Crystal record: Na2LiZr3Rh3Sn3 (Imm2)

Na2LiZr3Rh3Sn3 was modelled from LiZrRhSn (F-43m) by replacing 66.7% of the Li by Na in an ordered pattern.

We optimised the atoms and lattice with plane-wave HSE06, keeping the symmetry. For comparison we relaxed it with r2SCAN, the machine-learned potential MACE-MPA-0 and the hybrid HISS.

Computing times, on virtual CPUs of a shared AMD EPYC server
Method | k-points | One run
HSE06 | 5×5×5 | 72 s on 6 CPUs
r2SCAN | 6×6×6 | 1.8 min on 1 CPU
HISS | 4×4×4 | 1.8 min on 2 CPUs
MACE-MPA-0 | n/a | under 1 s on 1 CPU
PBEsol+DMFT (w2dynamics) | 8×8×8 | not given
One run is the wall time to compute the 12-atom cell from scratch, at fixed geometry with those k-points, plus any analysis of its bands, orbitals and charges, which differs between methods. Semilocal runs correct the energies, forces and stresses of HSE06 and HISS for a coarse k-mesh, and a single run's time leaves them out. DMFT's k-points and times are for primitive cells, which can have fewer atoms, and one run covers its bands and all the iterations of its loop.

HISS is a doubly range-separated hybrid on PBE, with exact exchange only at middle range.

The crystal is orthorhombic (Imm2). Its primitive cell in fractional coordinates:
a, b, c = 4.615, 6.541, 7.998 Å; α, β, γ = 65.86°, 73.23°, 90°
Na 0.0002 0 0.9996
Na 0.6665 0.6663 0.667
Li 0.3333 0.334 0.3333
Zr 0.4975 0.7444 0.0051
Zr 0.8333 0.0887 0.3333
Zr 0.1692 0.4161 0.6616
Rh 0.9992 0.5001 0.0015
Rh 0.3333 0.8309 0.3333
Rh 0.6674 0.1683 0.6652
Sn 0.4964 0.2509 0.0071
Sn 0.8333 0.5754 0.3333
Sn 0.1702 0.9247 0.6595

At 0 K, HSE06 finds no imaginary vibration at the zone centre. Its HSE06 energy of mixing from LiZrRhSn and NaZrRhSn in the F-43m structure is +5 meV/atom.

Band gap (eV): HSE06 gives 1.61, r2SCAN gives 1.35, HISS gives 1.64
Formation energy (eV/atom): HSE06 gives −0.686, r2SCAN gives −0.607, MACE-MPA-0 gives −0.510
Volume per atom (Å³): HSE06 gives 17.42, r2SCAN gives 17.62, MACE-MPA-0 gives 17.73, HISS gives 17.26
Bulk modulus (GPa): MACE-MPA-0 gives 114, HISS gives 133
Harmonic-mean hole mass (m_e): r2SCAN gives 0.57, HISS gives 0.49
Shear modulus (GPa): MACE-MPA-0 gives 56, HISS gives 72

In HSE06 the gap is indirect. Dynamical mean-field theory (PBEsol+DMFT in w2dynamics; U = 4.5 eV and J = 0.67 eV on Rh d) describes the paramagnet at 600 K. Such results depend on U and J, and a gap is typically 0.6 eV off. The paramagnet is an insulator, whose states are 23% Rh d just below the gap and 25% just above. It has a gap of about 1.2 eV and no large unscreened d moment.